Relaxed structures: In5AlN4P2

The amount of Zn in In5AlN4P2 was varied, by putting it in place of one In atom (site 5 of 5) in cells of 48 and 12 atoms. In each cell the atoms and the lattice relaxed.

In5AlN4P2 (P3m1), relaxed in r2SCAN+SOC:
{"group": "P3m1", "cell": {"a": 3.656, "c": 18.289}, "sites": [["Al", "1b", "1/3", "2/3", 0.0144], ["In", "1b", "1/3", "2/3", 0.3034], ["In", "1b", "1/3", "2/3", 0.6643], ["In", "1c", "2/3", "1/3", 0.1495], ["In", "1c", "2/3", "1/3", 0.5101], ["In", "1c", "2/3", "1/3", 0.8697], ["N", "1b", "1/3", "2/3", 0.1157], ["N", "1c", "2/3", "1/3", 0.2683], ["N", "1c", "2/3", "1/3", 0.6281], ["N", "1c", "2/3", "1/3", 0.9893], ["P", "1b", "1/3", "2/3", 0.4434], ["P", "1b", "1/3", "2/3", 0.8037]]}

In5AlN4P2 (P3m1), relaxed in HSE06:
{"group": "P3m1", "cell": {"a": 3.652, "c": 18.223}, "sites": [["Al", "1b", "1/3", "2/3", 0.0144], ["In", "1b", "1/3", "2/3", 0.3034], ["In", "1b", "1/3", "2/3", 0.6643], ["In", "1c", "2/3", "1/3", 0.1494], ["In", "1c", "2/3", "1/3", 0.51], ["In", "1c", "2/3", "1/3", 0.8696], ["N", "1b", "1/3", "2/3", 0.116], ["N", "1c", "2/3", "1/3", 0.2683], ["N", "1c", "2/3", "1/3", 0.6282], ["N", "1c", "2/3", "1/3", 0.9891], ["P", "1b", "1/3", "2/3", 0.4436], ["P", "1b", "1/3", "2/3", 0.8038]]}

Zn substituting for In (site 5 of 5) in In5AlN4P2 (P3m1), 5% Zn, relaxed in r2SCAN:
{"group": "P3m1", "cell": {"a": 7.247, "c": 18.357}, "sites": [["Al", "1a", 0, 0, 0.0145], ["Al", "3d", 0.5001, 0.0002, 0.0137], ["In", "1a", 0, 0, 0.3038], ["In", "1c", "2/3", "1/3", 0.15], ["In", "1c", "2/3", "1/3", 0.5109], ["In", "1c", "2/3", "1/3", 0.8696], ["In", "3d", 0.0001, 0.5, 0.3048], ["In", "3d", 0.002, 0.501, 0.6639], ["In", "3d", 0.1615, 0.3229, 0.8693], ["In", "3d", 0.165, 0.3301, 0.5139], ["In", "3d", 0.1669, 0.3337, 0.15], ["N", "1a", 0, 0, 0.1155], ["N", "1c", "2/3", "1/3", 0.2684], ["N", "1c", "2/3", "1/3", 0.6281], ["N", "1c", "2/3", "1/3", 0.9886], ["N", "3d", 0.1621, 0.3242, 0.63], ["N", "3d", 0.166, 0.332, 0.9885], ["N", "3d", 0.1669, 0.3338, 0.2682], ["N", "3d", 0.5, 0, 0.1148], ["P", "1a", 0, 0, 0.4428], ["P", "1a", 0, 0, 0.7942], ["P", "3d", 0.0026, 0.5013, 0.8035], ["P", "3d", 0.0033, 0.5016, 0.4441], ["Zn", "1a", 0, 0, 0.6595]]}

Zn substituting for In (site 5 of 5) in In5AlN4P2 (P3m1), 5% Zn, relaxed in PBEsol:
{"group": "P3m1", "cell": {"a": 7.209, "c": 18.345}, "sites": [["Al", "1a", 0, 0, 0.014], ["Al", "3d", 0.5002, 0.0004, 0.013], ["In", "1a", 0, 0, 0.3038], ["In", "1c", "2/3", "1/3", 0.1502], ["In", "1c", "2/3", "1/3", 0.5113], ["In", "1c", "2/3", "1/3", 0.8696], ["In", "3d", 0.0001, 0.5, 0.3048], ["In", "3d", 0.0019, 0.501, 0.6641], ["In", "3d", 0.1607, 0.3214, 0.8697], ["In", "3d", 0.1649, 0.3298, 0.5145], ["In", "3d", 0.1669, 0.3338, 0.1501], ["N", "1a", 0, 0, 0.1157], ["N", "1c", "2/3", "1/3", 0.2686], ["N", "1c", "2/3", "1/3", 0.6282], ["N", "1c", "2/3", "1/3", 0.9883], ["N", "3d", 0.1614, 0.3228, 0.6304], ["N", "3d", 0.1659, 0.3318, 0.9885], ["N", "3d", 0.1669, 0.3338, 0.2684], ["N", "3d", 0.5, 0, 0.1148], ["P", "1a", 0, 0, 0.4424], ["P", "1a", 0, 0, 0.7928], ["P", "3d", 0.0036, 0.5018, 0.8031], ["P", "3d", 0.0038, 0.5019, 0.4439], ["Zn", "1a", 0, 0, 0.6591]]}

Zn substituting for In (site 5 of 5) in In5AlN4P2 (P3m1), 5% Zn, relaxed in r2SCAN+SOC:
{"group": "P3m1", "cell": {"a": 7.246, "c": 18.348}, "sites": [["Al", "1a", 0, 0, 0.0144], ["Al", "3d", 0.5001, 0.0002, 0.0137], ["In", "1a", 0, 0, 0.3038], ["In", "1c", "2/3", "1/3", 0.15], ["In", "1c", "2/3", "1/3", 0.5109], ["In", "1c", "2/3", "1/3", 0.8695], ["In", "3d", 0.0001, 0.5, 0.3048], ["In", "3d", 0.002, 0.501, 0.664], ["In", "3d", 0.1614, 0.3228, 0.8692], ["In", "3d", 0.165, 0.3301, 0.5139], ["In", "3d", 0.1669, 0.3337, 0.15], ["N", "1a", 0, 0, 0.1156], ["N", "1c", "2/3", "1/3", 0.2685], ["N", "1c", "2/3", "1/3", 0.6281], ["N", "1c", "2/3", "1/3", 0.9885], ["N", "3d", 0.1621, 0.3242, 0.63], ["N", "3d", 0.166, 0.3319, 0.9885], ["N", "3d", 0.1669, 0.3338, 0.2683], ["N", "3d", 0.5, 0, 0.1148], ["P", "1a", 0, 0, 0.4428], ["P", "1a", 0, 0, 0.7941], ["P", "3d", 0.0027, 0.5013, 0.8035], ["P", "3d", 0.0032, 0.5016, 0.4441], ["Zn", "1a", 0, 0, 0.6595]]}

Zn substituting for In (site 5 of 5) in In5AlN4P2 (P3m1), 5% Zn, relaxed in HSE06:
{"group": "P3m1", "cell": {"a": 7.234, "c": 18.314}, "sites": [["Al", "1a", 0, 0, 0.0146], ["Al", "3d", 0.5, 0.0001, 0.0139], ["In", "1a", 0, 0, 0.3037], ["In", "1c", "2/3", "1/3", 0.1499], ["In", "1c", "2/3", "1/3", 0.511], ["In", "1c", "2/3", "1/3", 0.8697], ["In", "3d", 0.0001, 0.5, 0.3044], ["In", "3d", 0.0021, 0.501, 0.6638], ["In", "3d", 0.1619, 0.3237, 0.8697], ["In", "3d", 0.1653, 0.3307, 0.5137], ["In", "3d", 0.1668, 0.3336, 0.1499], ["N", "1a", 0, 0, 0.1159], ["N", "1c", "2/3", "1/3", 0.2683], ["N", "1c", "2/3", "1/3", 0.6281], ["N", "1c", "2/3", "1/3", 0.9885], ["N", "3d", 0.1634, 0.3267, 0.6296], ["N", "3d", 0.1661, 0.3322, 0.9886], ["N", "3d", 0.1668, 0.3337, 0.2681], ["N", "3d", 0.5, 0, 0.1153], ["P", "1a", 0, 0, 0.4429], ["P", "1a", 0, 0, 0.7954], ["P", "3d", 0.0026, 0.5013, 0.8036], ["P", "3d", 0.0029, 0.5015, 0.4439], ["Zn", "1a", 0, 0, 0.6589]]}

Zn substituting for In (site 5 of 5) in In5AlN4P2 (P3m1), 20% Zn, relaxed in r2SCAN:
12
Lattice="3.5288 0 0 -1.7644 3.056 0 0 0 18.5643" pbc="T T T"
Al 0 2.037 0.238
N 0 2.037 2.099
In 1.764 1.019 2.805
N 1.764 1.019 4.971
In 0 2.037 5.698
P 0 2.037 8.252
In 1.764 1.019 9.71
N 1.764 1.019 11.776
Zn 0 2.037 12.212
P 0 2.037 14.723
In 1.764 1.019 16.129
N 1.764 1.019 18.318

Zn substituting for In (site 5 of 5) in In5AlN4P2 (P3m1), 20% Zn, relaxed in PBEsol:
12
Lattice="3.5065 0 0 -1.7532 3.0367 0 0 0 18.5581" pbc="T T T"
Al 0 2.024 0.225
N 0 2.024 2.094
In 1.753 1.012 2.809
N 1.753 1.012 4.972
In 0 2.024 5.702
P 0 2.024 8.251
In 1.753 1.012 9.724
N 1.753 1.012 11.79
Zn 0 2.024 12.21
P 0 2.024 14.691
In 1.753 1.012 16.123
N 1.753 1.012 18.303

Zn substituting for In (site 5 of 5) in In5AlN4P2 (P3m1), 20% Zn, relaxed in r2SCAN+SOC:
12
Lattice="3.5283 0 0 -1.7641 3.0556 0 0 0 18.5591" pbc="T T T"
Al 0 2.037 0.237
N 0 2.037 2.099
In 1.764 1.019 2.804
N 1.764 1.019 4.97
In 0 2.037 5.697
P 0 2.037 8.249
In 1.764 1.019 9.707
N 1.764 1.019 11.772
Zn 0 2.037 12.209
P 0 2.037 14.719
In 1.764 1.019 16.124
N 1.764 1.019 18.313

Zn substituting for In (site 5 of 5) in In5AlN4P2 (P3m1), 20% Zn, relaxed in HSE06:
12
Lattice="3.5221 0 0 -1.761 3.0502 0 0 0 18.6011" pbc="T T T"
Al 0 2.033 0.26
N 0 2.033 2.122
In 1.761 1.017 2.813
N 1.761 1.017 4.974
In 0 2.033 5.694
P 0 2.033 8.244
In 1.761 1.017 9.709
N 1.761 1.017 11.763
Zn 0 2.033 12.195
P 0 2.033 14.792
In 1.761 1.017 16.198
N 1.761 1.017 18.378
